Relaxed structures: Mg6VFeO8

One point defect at a time was put into Mg6VFeO8: Mg vacancy (site 3 of 3); V-on-Mg antisite (site 3 of 3). The perfect cell has 32 atoms. Its lattice was held, and the atoms relaxed.

A neutral Mg vacancy (site 3 of 3) in Mg6VFeO8 (P4/mmm), 32-atom cell, spin-polarized, relaxed in r2SCAN:
31
Lattice="-4.2196 4.2196 0 -4.2196 -4.2196 0 0 4.2196 8.5492" pbc="T T T"
O -6.329 0 0.008
O -2.11 0 0.008
Fe -6.24 -2.11 0.115
Fe -2.199 -2.11 0.115
Mg -4.22 -0.022 0.079
Mg -4.22 4.242 0.079
Mg -6.329 0 2.128
Mg -2.11 0 2.128
O -4.22 0.121 2.133
Mg -4.22 2.11 2.131
O -4.22 4.098 2.133
O -6.249 2.11 2.258
O -2.191 2.11 2.258
Mg -4.22 -0.026 4.184
V -6.394 2.11 4.209
V -2.045 2.11 4.209
Mg -4.22 4.246 4.184
O -6.329 0 4.266
O -2.11 0 4.266
O -4.22 2.11 4.299
O -4.22 6.329 4.38
O -6.326 2.11 6.289
O -2.114 2.11 6.289
O -4.22 -0.007 6.407
Mg -4.22 2.11 6.37
Mg -6.329 4.22 6.427
O -4.22 4.227 6.407
Mg -2.11 4.22 6.427
Mg -4.22 6.329 6.463
O -4.22 2.11 8.401
O -4.22 6.329 8.53

A neutral Mg vacancy (site 3 of 3) in Mg6VFeO8 (P4/mmm), 32-atom cell, spin-polarized, relaxed in PBEsol:
31
Lattice="-4.2047 4.2047 0 -4.2047 -4.2047 0 0 4.2047 8.5411" pbc="T T T"
O -6.307 0 0.008
O -2.102 0 0.008
Fe -6.231 -2.102 0.096
Fe -2.178 -2.102 0.096
Mg -4.205 -0.035 0.093
Mg -4.205 4.24 0.093
Mg -6.307 0 2.119
Mg -2.102 0 2.119
O -4.205 0.117 2.138
Mg -4.205 2.102 2.118
O -4.205 4.088 2.138
O -6.244 2.102 2.254
O -2.165 2.102 2.254
Mg -4.205 -0.013 4.177
V -6.387 2.102 4.208
V -2.022 2.102 4.208
Mg -4.205 4.218 4.177
O -6.307 0 4.264
O -2.102 0 4.264
O -4.205 2.102 4.293
O -4.205 6.307 4.348
O -6.307 2.102 6.282
O -2.102 2.102 6.282
O -4.205 -0.007 6.394
Mg -4.205 2.102 6.374
Mg -6.307 4.205 6.43
O -4.205 4.211 6.394
Mg -2.102 4.205 6.43
Mg -4.205 6.307 6.465
O -4.205 2.102 8.419
O -4.205 6.307 8.528

A neutral V-on-Mg antisite (site 3 of 3) in Mg6VFeO8 (P4/mmm), 32-atom cell, spin-polarized, relaxed in r2SCAN:
32
Lattice="-4.2196 4.2196 0 -4.2196 -4.2196 0 0 4.2196 8.5492" pbc="T T T"
O -6.329 0 0.003
O -2.11 0 0.003
O -4.22 2.11 0.012
V -4.22 -2.11 2.113
Mg -6.329 0 2.12
O -4.22 0.033 2.137
Mg -2.11 0 2.12
Mg -4.22 2.11 2.142
O -4.22 4.187 2.137
O -6.296 2.11 2.163
O -2.143 2.11 2.163
Mg -4.22 -0.006 4.275
O -2.11 0 4.274
V -6.32 2.11 4.284
O -4.22 2.11 4.281
V -2.119 2.11 4.284
Mg -4.22 4.225 4.275
O -2.11 4.22 4.274
O -4.22 6.329 4.293
O -4.22 -0.006 6.41
O -6.326 2.11 6.397
Mg -4.22 2.11 6.4
O -2.113 2.11 6.397
Mg -6.329 4.22 6.432
O -4.22 4.225 6.41
Mg -2.11 4.22 6.432
Mg -4.22 6.329 6.428
O -4.22 2.11 8.493
Mg -4.22 4.221 8.547
Mg 0 4.218 8.547
Fe -6.325 6.329 8.547
Fe -2.114 6.329 8.547

A neutral V-on-Mg antisite (site 3 of 3) in Mg6VFeO8 (P4/mmm), 32-atom cell, spin-polarized, relaxed in PBEsol:
32
Lattice="-4.2047 4.2047 0 -4.2047 -4.2047 0 0 4.2047 8.5411" pbc="T T T"
Fe -6.261 -2.102 0.035
O -4.205 -2.102 0.004
Fe -2.149 -2.102 0.035
O -6.307 0 0.006
O -2.102 0 0.006
O -4.205 2.102 0.003
V -4.205 -2.102 2.123
Mg -6.307 0 2.103
O -4.205 0.015 2.138
Mg -2.102 0 2.103
Mg -4.205 2.102 2.096
O -4.205 4.19 2.138
O -6.294 2.102 2.196
O -2.116 2.102 2.196
V -6.314 2.102 4.249
V -2.095 2.102 4.249
O -6.307 0 4.257
Mg -4.205 0.006 4.276
O -2.102 0 4.257
O -4.205 2.102 4.26
Mg -4.205 4.199 4.276
O -4.205 6.307 4.287
O -6.307 2.102 6.327
O -2.103 2.102 6.327
O -4.205 0.003 6.404
Mg -4.205 2.102 6.422
Mg -6.307 4.205 6.435
O -4.205 4.202 6.404
Mg -2.102 4.205 6.435
Mg -4.205 6.307 6.454
Mg -4.205 4.22 8.538
Mg -4.205 8.394 8.538
